Relaxed structures: La2PdNi3As4

One point defect at a time was put into La2PdNi3As4: As-on-Ni antisite (4-fold site); Pd-on-Ni antisite (4-fold site); La vacancy. The perfect cell has 30 atoms. Its lattice was held, and the atoms relaxed.

A neutral As-on-Ni antisite (4-fold site) in La2PdNi3As4 (P-4m2), 30-atom cell, relaxed in r2SCAN:
{"group": "C222", "cell": {"a": 6.095, "b": 18.286, "c": 9.512}, "sites": [["As", "2a", 0, 0, 0], ["As", "2c", 0, 0.5, 0.5], ["As", "2d", 0, 0, 0.5], ["As", "4h", 0, 0.1669, 0.5], ["As", "4h", 0, 0.3327, 0.5], ["As", "4k", 0.25, 0.25, 0.1363], ["As", "8l", 0.2081, 0.4049, 0.8543], ["La", "4k", 0.25, 0.25, 0.7436], ["La", "8l", 0.2406, 0.0825, 0.2549], ["Ni", "4g", 0, 0.3235, 0], ["Ni", "4k", 0.25, 0.25, 0.3887], ["Ni", "8l", 0.2472, 0.4164, 0.6082], ["Pd", "2b", 0, 0.5, 0], ["Pd", "4g", 0, 0.1588, 0]]}

A neutral As-on-Ni antisite (4-fold site) in La2PdNi3As4 (P-4m2), 30-atom cell, relaxed in PBEsol:
{"group": "C222", "cell": {"a": 6.023, "b": 18.07, "c": 9.455}, "sites": [["As", "2a", 0, 0, 0], ["As", "2c", 0, 0.5, 0.5], ["As", "2d", 0, 0, 0.5], ["As", "4h", 0, 0.1669, 0.5], ["As", "4h", 0, 0.333, 0.5], ["As", "4k", 0.25, 0.25, 0.1368], ["As", "8l", 0.2102, 0.4053, 0.8552], ["La", "4k", 0.25, 0.25, 0.7431], ["La", "8l", 0.2411, 0.0826, 0.2553], ["Ni", "4g", 0, 0.3238, 0], ["Ni", "4k", 0.25, 0.25, 0.3868], ["Ni", "8l", 0.2482, 0.4166, 0.6105], ["Pd", "2b", 0, 0.5, 0], ["Pd", "4g", 0, 0.1605, 0]]}

A neutral Pd-on-Ni antisite (4-fold site) in La2PdNi3As4 (P-4m2), 30-atom cell, relaxed in r2SCAN:
{"group": "C222", "cell": {"a": 6.095, "b": 18.286, "c": 9.512}, "sites": [["As", "2c", 0, 0.5, 0.5], ["As", "2d", 0, 0, 0.5], ["As", "4h", 0, 0.1666, 0.5], ["As", "4h", 0, 0.3327, 0.5], ["As", "4k", 0.25, 0.25, 0.1372], ["As", "8l", 0.2349, 0.4122, 0.8584], ["La", "4k", 0.25, 0.25, 0.746], ["La", "8l", 0.2472, 0.0832, 0.2537], ["Ni", "4g", 0, 0.3305, 0], ["Ni", "4k", 0.25, 0.25, 0.3893], ["Ni", "8l", 0.2476, 0.4163, 0.6085], ["Pd", "2a", 0, 0, 0], ["Pd", "2b", 0, 0.5, 0], ["Pd", "4g", 0, 0.1657, 0]]}

A neutral Pd-on-Ni antisite (4-fold site) in La2PdNi3As4 (P-4m2), 30-atom cell, relaxed in PBEsol:
{"group": "C222", "cell": {"a": 6.023, "b": 18.07, "c": 9.455}, "sites": [["As", "2c", 0, 0.5, 0.5], ["As", "2d", 0, 0, 0.5], ["As", "4h", 0, 0.1667, 0.5], ["As", "4h", 0, 0.3328, 0.5], ["As", "4k", 0.25, 0.25, 0.1372], ["As", "8l", 0.2362, 0.4125, 0.859], ["La", "4k", 0.25, 0.25, 0.7458], ["La", "8l", 0.2475, 0.0834, 0.2542], ["Ni", "4g", 0, 0.3307, 0], ["Ni", "4k", 0.25, 0.25, 0.3873], ["Ni", "8l", 0.2482, 0.4163, 0.6107], ["Pd", "2a", 0, 0, 0], ["Pd", "2b", 0, 0.5, 0], ["Pd", "4g", 0, 0.1659, 0]]}

A neutral La vacancy in La2PdNi3As4 (P-4m2), 30-atom cell, relaxed in r2SCAN:
29
Lattice="-4.3101 -4.3101 0 0 0 -9.5124 8.6203 -4.3101 0" pbc="T T T"
Pd 2.18 -6.498 -9.489
Pd 6.441 -6.433 -9.489
Ni 0 -4.31 -9.496
Ni 4.372 -4.305 -9.503
Ni 8.559 -4.315 -9.503
Pd 2.155 -2.155 -9.504
As -2.171 -4.294 -8.181
As 2.171 -4.326 -8.181
As 6.465 -4.31 -8.165
La 4.331 -2.177 -7.094
La -0.021 -2.133 -7.094
Ni -2.134 -4.334 -5.802
Ni 2.134 -4.286 -5.802
Ni 6.465 -4.31 -5.828
As 4.309 -8.587 -4.815
As 2.194 -6.464 -4.82
As 6.426 -6.466 -4.82
As 4.311 -4.343 -4.815
As 0 -4.31 -4.73
As 2.155 -2.155 -4.725
Ni 4.31 -6.465 -3.7
Ni 4.334 -2.171 -3.691
Ni -0.024 -2.139 -3.691
La -2.168 -4.302 -2.408
La 2.168 -4.318 -2.408
La 6.465 -4.31 -2.45
As 0.016 -6.466 -1.298
As 4.31 -6.465 -1.317
As -0.016 -2.154 -1.298

A neutral La vacancy in La2PdNi3As4 (P-4m2), 30-atom cell, relaxed in PBEsol:
29
Lattice="-4.259 -4.259 0 0 0 -9.4552 8.518 -4.259 0" pbc="T T T"
Ni 8.473 -4.272 -9.452
Ni 4.305 -4.246 -9.452
Pd 2.146 -6.418 -9.435
Pd 6.373 -6.359 -9.435
Ni 0 -4.259 -9.442
Pd 2.13 -2.13 -9.446
As 2.156 -4.279 -8.135
As 6.389 -4.259 -8.116
As -2.156 -4.239 -8.135
La -0.017 -2.114 -7.046
La 4.276 -2.145 -7.046
Ni -2.106 -4.287 -5.787
Ni 6.389 -4.259 -5.807
Ni 2.106 -4.231 -5.787
As 4.259 -8.486 -4.785
As 2.167 -6.386 -4.79
As 6.351 -6.391 -4.79
As 4.259 -4.291 -4.785
As 0 -4.259 -4.698
As 2.13 -2.13 -4.694
Ni 4.259 -6.389 -3.65
Ni -0.024 -2.112 -3.653
Ni 4.283 -2.147 -3.653
La -2.143 -4.251 -2.396
La 2.143 -4.267 -2.396
La 6.389 -4.259 -2.436
As 0.013 -6.388 -1.292
As 4.259 -6.389 -1.299
As -0.013 -2.13 -1.292
